Relaxed structures: MgZnO2

Biaxial strain was applied to MgZnO2 in the (001) plane. Positive strain is tensile. Indices refer to the conventional cell of the ordered crystal (Pmn21). On the hexagonal axes of the simpler crystal in which Mg and Zn aren't told apart, (001) is of the type {0001}. The atoms and the rest of the lattice relaxed, so that the only stress is the imposed one.

MgZnO2 (Pmn21), -2% biaxial strain in the (001) plane, relaxed in PBEsol (VASP):
{"group": "Pmn2_1", "cell": {"a": 3.204, "b": 5.495, "c": 5.282}, "sites": [["Mg", "2a", 0, 0.416, 0.5051], ["O", "2a", 0, 0.0821, 0.3764], ["O", "2a", 0, 0.4227, 0.8773], ["Zn", "2a", 0, 0.087, 0.0017]]}

MgZnO2 (Pmn21), -1% biaxial strain in the (001) plane, relaxed in PBEsol (VASP):
{"group": "Pmn2_1", "cell": {"a": 3.236, "b": 5.551, "c": 5.23}, "sites": [["Mg", "2a", 0, 0.416, 0.5029], ["O", "2a", 0, 0.082, 0.3788], ["O", "2a", 0, 0.4224, 0.8799], ["Zn", "2a", 0, 0.0866, 0.999]]}

MgZnO2 (Pmn21), +1% biaxial strain in the (001) plane, relaxed in PBEsol (VASP):
{"group": "Pmn2_1", "cell": {"a": 3.302, "b": 5.663, "c": 5.116}, "sites": [["Mg", "2a", 0, 0.4158, 0.4975], ["O", "2a", 0, 0.0816, 0.3842], ["O", "2a", 0, 0.4218, 0.8851], ["Zn", "2a", 0, 0.0862, 0.9938]]}

MgZnO2 (Pmn21), +2% biaxial strain in the (001) plane, relaxed in PBEsol (VASP):
{"group": "Pmn2_1", "cell": {"a": 3.334, "b": 5.719, "c": 5.048}, "sites": [["Mg", "2a", 0, 0.4157, 0.4943], ["O", "2a", 0, 0.0815, 0.3874], ["O", "2a", 0, 0.4215, 0.8885], ["Zn", "2a", 0, 0.0859, 0.9904]]}

MgZnO2 (Pmn21), +2% biaxial strain in the (001) plane, other dimensions held, relaxed in PBEsol (VASP):
{"group": "Pmn2_1", "cell": {"a": 3.334, "b": 5.719, "c": 5.175}, "sites": [["Mg", "2a", 0, 0.4159, 0.4981], ["O", "2a", 0, 0.0816, 0.3834], ["O", "2a", 0, 0.4212, 0.885], ["Zn", "2a", 0, 0.0859, 0.9941]]}
